Relaxed structures: HgSnSe

In HgSnSe, one Sn atom in 9 was replaced by Ga, Ge or Sb. All runs used one cell of 27 atoms, in which the atoms and the lattice relaxed.

HgSnSe (P3m1), relaxed in r2SCAN (VASP):
{"group": "P3m1", "cell": {"a": 4.272, "c": 5.521}, "sites": [["Hg", "1a", 0, 0, 0.0058], ["Se", "1b", "1/3", "2/3", 0.6053], ["Sn", "1c", "2/3", "1/3", 0.3558]]}

HgSnSe (P3m1), relaxed in PBEsol (VASP):
{"group": "P3m1", "cell": {"a": 4.129, "c": 5.305}, "sites": [["Hg", "1a", 0, 0, 0.0092], ["Se", "1b", "1/3", "2/3", 0.3653], ["Sn", "1c", "2/3", "1/3", 0.6585]]}

HgSnSe (P3m1), relaxed in N12 (VASP):
{"group": "P3m1", "cell": {"a": 4.245, "c": 5.704}, "sites": [["Hg", "1a", 0, 0, 0.9941], ["Se", "1b", "1/3", "2/3", 0.4015], ["Sn", "1c", "2/3", "1/3", 0.6374]]}

Ga substituting for Sn in HgSnSe (P3m1), 1 in 9, relaxed in r2SCAN (VASP):
{"group": "R3m", "cell": {"a": 12.557, "c": 16.722}, "sites": [["Ga", "3a", 0, 0, 0.0055], ["Hg", "9b", 0.104, 0.208, 0.8938], ["Hg", "9b", 0.1103, 0.2205, 0.2227], ["Hg", "9b", 0.1109, 0.5555, 0.2226], ["Se", "9b", 0.2154, 0.1077, 0.0887], ["Se", "9b", 0.2213, 0.1106, 0.7599], ["Se", "9b", 0.2221, 0.4442, 0.0933], ["Sn", "3a", 0, 0, 0.3399], ["Sn", "3a", 0, 0, 0.6747], ["Sn", "18c", 0.0042, 0.3368, 0.673]]}

Ga substituting for Sn in HgSnSe (P3m1), 1 in 9, relaxed in PBEsol (VASP):
{"group": "R3m", "cell": {"a": 12.203, "c": 16.123}, "sites": [["Ga", "3a", 0, 0, 0.0129], ["Hg", "9b", 0.1009, 0.2019, 0.8909], ["Hg", "9b", 0.1095, 0.5547, 0.8852], ["Hg", "9b", 0.1106, 0.2211, 0.5513], ["Se", "9b", 0.215, 0.1075, 0.0977], ["Se", "9b", 0.2211, 0.4421, 0.4335], ["Se", "9b", 0.2213, 0.1107, 0.4328], ["Sn", "3a", 0, 0, 0.3335], ["Sn", "3a", 0, 0, 0.6704], ["Sn", "18c", 0.0038, 0.3369, 0.6683]]}

Ga substituting for Sn in HgSnSe (P3m1), 1 in 9, relaxed in N12 (VASP):
{"group": "R3m", "cell": {"a": 12.469, "c": 17.397}, "sites": [["Ga", "3a", 0, 0, 0.023], ["Hg", "9b", 0.093, 0.186, 0.8971], ["Hg", "9b", 0.1008, 0.5504, 0.2208], ["Hg", "9b", 0.1098, 0.5549, 0.8907], ["Se", "9b", 0.2139, 0.1069, 0.09], ["Se", "9b", 0.2199, 0.11, 0.7494], ["Se", "9b", 0.2199, 0.11, 0.4247], ["Sn", "3a", 0, 0, 0.3429], ["Sn", "3a", 0, 0, 0.6668], ["Sn", "18c", 0.0024, 0.329, 0.0084]]}

Ge substituting for Sn in HgSnSe (P3m1), 1 in 9, relaxed in r2SCAN (VASP):
{"group": "R3m", "cell": {"a": 12.533, "c": 16.863}, "sites": [["Ge", "3a", 0, 0, 0.0167], ["Hg", "9b", 0.1036, 0.2072, 0.8921], ["Hg", "9b", 0.109, 0.5545, 0.89], ["Hg", "9b", 0.11, 0.555, 0.2214], ["Se", "9b", 0.2124, 0.1062, 0.0919], ["Se", "9b", 0.2221, 0.4442, 0.0927], ["Se", "9b", 0.2222, 0.4444, 0.4245], ["Sn", "3a", 0, 0, 0.3389], ["Sn", "3a", 0, 0, 0.6712], ["Sn", "18c", 0.0003, 0.3311, 0.006]]}

Ge substituting for Sn in HgSnSe (P3m1), 1 in 9, relaxed in PBEsol (VASP):
{"group": "R3m", "cell": {"a": 12.309, "c": 15.972}, "sites": [["Ge", "3a", 0, 0, 0.0116], ["Hg", "9b", 0.1052, 0.2104, 0.8887], ["Hg", "9b", 0.11, 0.555, 0.8861], ["Hg", "9b", 0.1109, 0.5554, 0.2184], ["Se", "9b", 0.212, 0.106, 0.0974], ["Se", "9b", 0.2221, 0.4442, 0.1002], ["Se", "9b", 0.2222, 0.1111, 0.7669], ["Sn", "3a", 0, 0, 0.335], ["Sn", "3a", 0, 0, 0.6687], ["Sn", "18c", 0.0004, 0.3316, 0.0021]]}

Ge substituting for Sn in HgSnSe (P3m1), 1 in 9, relaxed in N12 (VASP):
{"group": "R3m", "cell": {"a": 12.553, "c": 17.514}, "sites": [["Ge", "3a", 0, 0, 0.0261], ["Hg", "9b", 0.0963, 0.1926, 0.8948], ["Hg", "9b", 0.1019, 0.551, 0.8918], ["Hg", "9b", 0.1055, 0.5527, 0.2209], ["Se", "9b", 0.2146, 0.1073, 0.0925], ["Se", "9b", 0.2187, 0.1093, 0.42], ["Se", "9b", 0.2214, 0.1107, 0.7497], ["Sn", "3a", 0, 0, 0.3385], ["Sn", "3a", 0, 0, 0.6695], ["Sn", "18c", 0.0002, 0.3288, 0.0097]]}

Sb substituting for Sn in HgSnSe (P3m1), 1 in 9, relaxed in r2SCAN (VASP):
{"group": "R3m", "cell": {"a": 12.635, "c": 16.626}, "sites": [["Hg", "9b", 0.0989, 0.5494, 0.221], ["Hg", "9b", 0.1049, 0.2099, 0.8831], ["Hg", "9b", 0.1105, 0.2211, 0.2254], ["Sb", "3a", 0, 0, 0.9819], ["Se", "9b", 0.2034, 0.4068, 0.7786], ["Se", "9b", 0.22, 0.11, 0.4308], ["Se", "9b", 0.2222, 0.4443, 0.4147], ["Sn", "3a", 0, 0, 0.3446], ["Sn", "3a", 0, 0, 0.6594], ["Sn", "18c", 0.0004, 0.3278, 0.009]]}

Sb substituting for Sn in HgSnSe (P3m1), 1 in 9, relaxed in PBEsol (VASP):
{"group": "R3m", "cell": {"a": 12.358, "c": 15.974}, "sites": [["Hg", "9b", 0.1058, 0.5529, 0.2169], ["Hg", "9b", 0.1067, 0.2133, 0.8856], ["Hg", "9b", 0.1078, 0.5539, 0.887], ["Sb", "3a", 0, 0, 0.9981], ["Se", "9b", 0.2135, 0.427, 0.7781], ["Se", "9b", 0.2198, 0.1099, 0.4325], ["Se", "9b", 0.2211, 0.1106, 0.7601], ["Sn", "3a", 0, 0, 0.3344], ["Sn", "3a", 0, 0, 0.6625], ["Sn", "18c", 0.0046, 0.3359, 0.6709]]}
